Magnetic moments of Ti5MnSb2 (I4/mcm)

The starting structure is Materials Project mp-1208261.

VASP relaxed the atoms and the lattice in PBE, with PBE PAW potentials (Ti_pv, Mn_pv, Sb), a 520 eV cutoff, Gaussian smearing of 0.1 eV and 6×6×6 k-points along the computed cell's own vectors. The spins are collinear and spin–orbit coupling is left out, so no moment has an orbital part. An atom's moment is the part within a sphere round it, so the atoms' moments needn't add up to the cell's. In a test, such moments on V to Ni lay typically 0.2 to 0.4 μB from measured ordered moments. In a test, a search of spin orders like the one below ended with antiparallel spins for three in four known antiferromagnets, and with parallel ones for seven in eight ferromagnets.

Computing times, on virtual CPUs of a shared server
Method | k-points | Work | Runs | Total CPU time
PBE (VASP) | 6×6×6 | 1 cell of 16 atoms, relaxed | 4 | 4.6 h
A total includes any relaxation, mostly from another method's geometry, and further runs for band edges, spin states, other properties or references, whose cells and meshes can differ.

The PBE formation energy is against the pure elements, each relaxed by the same method, and has no fitted corrections. In a test on known compounds, such values lay typically 0.05 eV per atom from measured enthalpies, and over 0.18 in one case of ten. It doesn't show whether the crystal is stable against other compounds.

Net spin moment of the 16-atom cell: PBE gives 0.99 μB
Formation energy: PBE gives −0.413 eV/atom
Volume: PBE gives 17.70 Å³ per atom

In PBE the state given has parallel spins, and no gap or one of under 0.1 eV. Its spins started with sizes of 4 μB on Mn. The crystal was first relaxed from a start with parallel spins, and one other pattern of signs was then tried at that geometry. The first state is the one given. The other had no atom with a moment of 0.1 μB or more, with a net moment of 0.00 μB for this cell, and lay 24 meV per atom of Mn above it. An order that wasn't tried may lie lower. The relaxation kept the symmetry of the atoms and their starting spins. Any distortions of under 0.02 Å were then averaged out.

The crystal is tetragonal, I4/mcm (No. 140), with a = 10.469 Å, c = 5.168 Å. These and the sites are of the conventional cell, and the computed one has 16 atoms.

Element | Site | Position | Spin moment in PBE (μB)
Ti | 16k | 0.1999, 0.0692, 0 | −0.11
Ti | 4b | 0, 1/2, 1/4 | 0.02
Mn | 4a | 0, 0, 1/4 | 0.96
Sb | 8h | 0.1640, 0.3360, 0 | 0.00